Nb2Ir2GaSb (I-42d)

This crystal was modelled from Nb2Co2GaBi (I-42d) by replacing Co by Ir, then replacing Bi by Sb.

How was it computed?
Our DFT code relaxed the cell in HSE06, with our DFT code's soft PAW datasets, plane waves to 420 eV, Gaussian smearing of 0.02 eV. A copy was also relaxed with r2SCAN (our DFT code) and the machine-learned potential MACE-MPA-0+D3(BJ).

Computing times, on virtual CPUs of a shared AMD EPYC server
Method | k-points | One run
HSE06 (our DFT code) | 6×6×6 | 76 s on 8 CPUs
r2SCAN (our DFT code) | 6×6×6 | 2.2 min on 1 CPU
MS0 (VASP) | 6×6×6 | not given
r2SCAN+rVV10 (our DFT code) | 6×6×6 | 67 s on 1 CPU
PBE0 (our DFT code) | 3×3×3 | 61 s on 2 CPUs
MACE-MPA-0+D3(BJ) | n/a | under 1 s on 1 CPU
PBEsol+DMFT (w2dynamics) | 6×6×6 | not given
One run is the wall time to compute the 12-atom cell from scratch, at fixed geometry with those k-points, plus any analysis of its bands, orbitals and charges, which differs between methods. Semilocal runs correct the energies, forces and stresses of PBE0 (our DFT code) for a coarse k-mesh, and a single run's time leaves them out. DMFT's k-points and times are for primitive cells, which can have fewer atoms, and one run covers its bands and all the iterations of its loop.

Spin-orbit coupling is left out of the properties listed below, though the crystal holds Ir and Sb.

Where are the atoms?
The crystal is tetragonal (I-42d). Its primitive cell in POSCAR format:
Nb2Ir2GaSb
1.0
-3.0409 3.0409 6.0758
3.0409 -3.0409 6.0758
3.0409 3.0409 -6.0758
Ir Ga Nb Sb
4 2 4 2
Direct
0.628 0.625 0.503
0.375 0.878 0.003
0.122 0.125 0.497
0.875 0.372 0.997
0.75 0.25 0.5
0 0 0
0.9946 0.4946 0.5
0.5054 0.0054 0.5
0.7554 0.7554 0
0.2446 0.2446 0
0.25 0.75 0.5
0.5 0.5 0

What is known of its stability?
At 0 K, PBEsol in our DFT code finds no imaginary vibration at the zone centre.

What does the calculation predict?
Property | HSE06 | r2SCAN | MACE-MPA-0+D3(BJ)
Band gap (eV) | 0.97 | 0.55 | n/a
Formation energy (eV/atom) | −0.771 | −0.683 | −0.411
Volume per atom (Å³) | 18.73 | 18.96 | 19.04
Bulk modulus (GPa) | n/a | n/a | 184
Harmonic-mean hole mass (m_e) | 0.42 | 0.42 | n/a

In HSE06 the gap is direct. PBE0 typically makes a semiconductor's gap 0.5 eV too wide. The hybrid PBE0 in our DFT code disagrees on the band gap, giving 1.64 eV. Local-orbital vdW-DF-cx in the program SIESTA disagrees on the band gap, giving 0.26 eV. Dynamical mean-field theory (PBEsol+DMFT in w2dynamics; U = 3 eV and J = 0.48 eV on Nb d; a static U of 2 eV on Sb p) describes the paramagnet at 600 K. Such results depend on U and J, and a gap is typically 0.6 eV off. The paramagnet is an insulator, whose states are 52% Nb d just below the gap and 80% just above. It has a gap of about 0.4 eV and no large unscreened d moment.